Relaxed structures: InAl2P2Sb

Films of InAl2P2Sb were cut with (010) or (100) faces. Each has the bulk's composition, and bare surfaces. Indices refer to the conventional cell of the ordered crystal (Imm2). On the tetragonal axes of the simpler crystal in which Al and In aren't told apart, (010) is of the type {100} and (100) is of the type {100}. The in-plane lattice was held at the bulk's, and all atoms relaxed.

InAl2P2Sb (Imm2), relaxed in r2SCAN+D3(BJ)-ATM:
{"group": "Imm2", "cell": {"a": 4.09, "b": 4.131, "c": 17.444}, "sites": [["Al", "2a", 0, 0, 0.3496], ["Al", "2a", 0, 0, 0.9963], ["In", "2a", 0, 0, 0.6538], ["P", "2b", 0, 0.5, 0.5681], ["P", "2b", 0, 0.5, 0.9237], ["Sb", "2b", 0, 0.5, 0.2586]]}

The (010) surface of InAl2P2Sb (Imm2), 12.4 Å film, relaxed in HSE06:
36
Lattice="17.5029 0 0 0 4.1012 0 0 0 23.3359" pbc="T T F"
Sb 12.848 0 6.059
P 7.676 0 6.299
P 1.174 0 6.507
Al 2.267 2.051 6.909
Al 8.628 2.051 7.027
In 14.356 2.051 7.059
In 6.215 0 8.4
Al 11.567 0 8.409
Sb 4.365 2.051 8.454
Al 0.059 0 8.59
P 10.289 2.051 8.682
P 16.297 2.051 8.662
P 1.417 0 10.591
P 7.664 0 10.551
Sb 13.038 0 10.629
Al 2.732 2.051 10.586
Al 8.944 2.051 10.676
In 14.864 2.051 10.79
In 6.112 0 12.546
Al 0.193 0 12.66
Sb 4.287 2.051 12.707
P 10.169 2.051 12.745
Al 11.484 0 12.75
P 16.415 2.051 12.785
P 1.538 0 14.654
P 7.545 0 14.674
Al 8.81 2.051 14.746
Sb 13.117 0 14.881
Al 2.816 2.051 14.927
In 14.966 2.051 14.936
In 5.604 0 16.277
Al 17.379 0 16.309
Al 11.018 0 16.427
P 9.926 2.051 16.829
P 16.428 2.051 17.037
Sb 4.096 2.051 17.277

The (010) surface of InAl2P2Sb (Imm2), 12.4 Å film, relaxed in PBEsol:
36
Lattice="17.4078 0 0 0 4.0978 0 0 0 23.3359" pbc="T T F"
Sb 12.767 0 6.055
P 7.63 0 6.283
P 1.15 0 6.5
Al 2.241 2.049 6.937
Al 8.573 2.049 7.043
In 14.249 2.049 7.099
In 6.209 0 8.406
Al 11.505 0 8.407
Sb 4.363 2.049 8.454
Al 0.053 0 8.589
P 10.24 2.049 8.697
P 16.205 2.049 8.673
P 1.413 0 10.578
P 7.638 0 10.553
Sb 12.965 0 10.63
Al 2.721 2.049 10.574
Al 8.906 2.049 10.689
In 14.784 2.049 10.801
In 6.08 0 12.535
Al 0.202 0 12.647
Sb 4.262 2.049 12.705
Al 11.425 0 12.762
P 10.117 2.049 12.758
P 16.342 2.049 12.783
P 1.536 0 14.639
P 7.501 0 14.663
Al 8.757 2.049 14.746
Sb 13.067 0 14.882
Al 2.801 2.049 14.929
In 14.913 2.049 14.93
In 5.545 0 16.237
Al 17.277 0 16.292
Al 10.945 0 16.399
P 9.854 2.049 16.836
P 16.334 2.049 17.053
Sb 4.063 2.049 17.281

The (010) surface of InAl2P2Sb (Imm2), 12.4 Å film, relaxed in r2SCAN:
36
Lattice="17.5099 0 0 0 4.1044 0 0 0 23.3359" pbc="T T F"
Sb 12.844 0 6.057
P 7.688 0 6.293
P 1.174 0 6.504
Al 2.266 2.052 6.891
Al 8.636 2.052 7.016
In 14.357 2.052 7.053
In 6.224 0 8.397
Al 11.568 0 8.414
Sb 4.368 2.052 8.437
Al 0.053 0 8.585
P 10.29 2.052 8.68
P 16.302 2.052 8.658
P 1.417 0 10.585
P 7.674 0 10.553
Sb 13.041 0 10.636
Al 2.733 2.052 10.574
Al 8.951 2.052 10.679
In 14.869 2.052 10.791
In 6.114 0 12.545
Al 0.196 0 12.657
Sb 4.286 2.052 12.699
Al 11.488 0 12.762
P 10.172 2.052 12.751
P 16.429 2.052 12.783
P 1.535 0 14.656
P 7.547 0 14.678
Al 8.808 2.052 14.751
Sb 13.123 0 14.899
Al 2.813 2.052 14.922
In 14.979 2.052 14.938
In 5.603 0 16.283
Al 17.391 0 16.32
Al 11.021 0 16.445
P 9.929 2.052 16.832
P 16.443 2.052 17.043
Sb 4.089 2.052 17.278

The (010) surface of InAl2P2Sb (Imm2), 12.4 Å film, relaxed in r2SCAN+D3(BJ)-ATM:
36
Lattice="17.445 0 0 0 4.0881 0 0 0 23.3359" pbc="T T F"
Sb 12.789 0 6.065
P 7.663 0 6.297
P 1.161 0 6.51
Al 2.256 2.044 6.901
Al 8.61 2.044 7.024
In 14.301 2.044 7.068
In 6.207 0 8.403
Al 11.528 0 8.421
Sb 4.352 2.044 8.448
Al 0.051 0 8.593
P 10.254 2.044 8.691
P 16.239 2.044 8.671
P 1.412 0 10.586
P 7.649 0 10.553
Sb 12.991 0 10.64
Al 2.722 2.044 10.577
Al 8.92 2.044 10.683
In 14.815 2.044 10.8
In 6.093 0 12.536
Al 0.197 0 12.653
Sb 4.268 2.044 12.696
Al 11.445 0 12.759
P 10.134 2.044 12.75
P 16.372 2.044 12.783
P 1.532 0 14.645
P 7.516 0 14.665
Al 8.774 2.044 14.743
Sb 13.075 0 14.888
Al 2.805 2.044 14.915
In 14.93 2.044 14.933
In 5.578 0 16.268
Al 17.333 0 16.312
Al 10.979 0 16.434
P 9.884 2.044 16.826
P 16.385 2.044 17.039
Sb 4.066 2.044 17.271

The (100) surface of InAl2P2Sb (Imm2), 12.3 Å film, relaxed in HSE06:
36
Lattice="4.1401 0 0 0 17.5029 0 0 0 23.2376" pbc="T T F"
Sb 0 4.189 5.99
P 0 9.996 6.469
P 0 16.575 6.453
In 2.07 15.23 6.819
Al 2.07 3.028 7.097
Al 2.07 9.013 7.096
In 0 5.801 8.32
Sb 2.07 12.915 8.324
Al 0 11.283 8.448
Al 0 0.083 8.584
P 2.07 1.346 8.741
P 2.07 7.286 8.653
P 0 9.99 10.502
In 2.07 14.725 10.511
Sb 0 4.186 10.624
Al 2.07 8.676 10.613
P 0 16.237 10.56
Al 2.07 2.592 10.776
Al 0 11.344 12.462
Sb 2.07 12.938 12.613
Al 0 17.427 12.624
P 2.07 1.238 12.735
In 0 5.973 12.727
P 2.07 7.486 12.678
P 0 10.098 14.497
P 0 16.037 14.585
Al 2.07 8.834 14.653
Al 2.07 2.531 14.789
Sb 0 4.163 14.913
In 2.07 14.553 14.918
Al 0 0.262 16.141
Al 0 11.78 16.141
In 0 6.478 16.419
P 2.07 1.245 16.769
P 2.07 7.823 16.784
Sb 2.07 12.941 17.248

The (100) surface of InAl2P2Sb (Imm2), 12.3 Å film, relaxed in PBEsol:
36
Lattice="4.1358 0 0 0 17.4078 0 0 0 23.2376" pbc="T T F"
Sb 0 4.18 5.982
P 0 9.943 6.451
P 0 16.507 6.451
In 2.068 15.169 6.856
Al 2.068 3.04 7.123
Al 2.068 8.966 7.114
In 0 5.753 8.324
Sb 2.068 12.834 8.322
Al 0 11.201 8.448
Al 0 0.094 8.587
P 2.068 7.225 8.661
P 2.068 1.345 8.754
P 0 9.914 10.494
In 2.068 14.648 10.496
Sb 0 4.166 10.637
Al 2.068 8.612 10.614
P 0 16.149 10.551
Al 2.068 2.573 10.795
Al 0 11.277 12.442
Sb 2.068 12.87 12.601
Al 0 17.316 12.624
P 2.068 1.21 12.744
In 0 5.944 12.742
P 2.068 7.445 12.687
P 0 10.049 14.483
P 0 15.929 14.577
Al 2.068 8.798 14.651
Al 2.068 2.497 14.789
Sb 0 4.13 14.915
In 2.068 14.457 14.914
Al 0 0.262 16.124
Al 0 11.744 16.115
In 0 6.465 16.382
P 2.068 1.239 16.787
P 2.068 7.803 16.787
Sb 2.068 12.884 17.256

The (100) surface of InAl2P2Sb (Imm2), 12.3 Å film, relaxed in r2SCAN:
36
Lattice="4.1469 0 0 0 17.5099 0 0 0 23.2376" pbc="T T F"
Sb 0 4.196 5.985
P 0 9.983 6.466
P 0 16.595 6.452
In 2.074 15.247 6.812
Al 2.074 3.029 7.082
Al 2.074 9.001 7.084
In 0 5.796 8.328
Sb 2.074 12.915 8.306
Al 0 11.279 8.441
Al 0 0.094 8.584
P 2.074 1.358 8.737
P 2.074 7.286 8.653
P 0 9.99 10.501
In 2.074 14.734 10.494
Sb 0 4.188 10.64
Al 2.074 8.676 10.612
P 0 16.25 10.554
Al 2.074 2.595 10.781
Al 0 11.35 12.457
Sb 2.074 12.943 12.598
Al 0 17.431 12.625
P 2.074 1.235 12.736
In 0 5.979 12.744
P 2.074 7.495 12.683
P 0 10.112 14.5
P 0 16.041 14.585
Al 2.074 8.849 14.654
Al 2.074 2.524 14.797
Sb 0 4.161 14.932
In 2.074 14.551 14.909
Al 0 0.247 16.154
Al 0 11.784 16.155
In 0 6.492 16.426
P 2.074 1.228 16.772
P 2.074 7.84 16.785
Sb 2.074 12.951 17.253

The (100) surface of InAl2P2Sb (Imm2), 12.3 Å film, relaxed in r2SCAN+D3(BJ)-ATM:
36
Lattice="4.1322 0 0 0 17.445 0 0 0 23.2376" pbc="T T F"
Sb 0 4.184 5.993
P 0 9.943 6.472
P 0 16.543 6.458
In 2.066 15.192 6.823
Al 2.066 3.02 7.094
Al 2.066 8.962 7.094
In 0 5.77 8.338
Sb 2.066 12.868 8.316
Al 0 11.234 8.447
Al 0 0.098 8.59
P 2.066 1.355 8.749
P 2.066 7.255 8.666
P 0 9.949 10.501
In 2.066 14.681 10.496
Sb 0 4.172 10.646
Al 2.066 8.642 10.616
P 0 16.192 10.555
Al 2.066 2.584 10.789
Al 0 11.306 12.449
Sb 2.066 12.895 12.592
Al 0 17.365 12.621
P 2.066 1.227 12.736
In 0 5.959 12.741
P 2.066 7.469 12.683
P 0 10.078 14.489
Al 2.066 8.82 14.648
P 0 15.977 14.572
Al 2.066 2.511 14.791
Sb 0 4.145 14.922
In 2.066 14.492 14.9
Al 0 0.24 16.144
Al 0 11.743 16.143
In 0 6.47 16.415
P 2.066 1.221 16.766
P 2.066 7.821 16.779
Sb 2.066 12.907 17.245
